Relaxed structures: ZrGeO4

In ZrGeO4, a fraction x of the Ge atoms was replaced by Si. Every composition used one cell of 12 atoms with 2 of these sites, and the atoms and the lattice relaxed.

Zr2SiGeO8 (I-4), relaxed in PBEsol (VASP):
{"group": "I-4", "cell": {"a": 4.805, "c": 10.503}, "sites": [["Ge", "2a", 0, 0, 0], ["O", "8g", 0.1658, 0.249, 0.6708], ["O", "8g", 0.168, 0.7249, 0.0819], ["Si", "2d", 0, 0.5, 0.75], ["Zr", "2b", 0, 0, 0.5], ["Zr", "2c", 0, 0.5, 0.25]]}
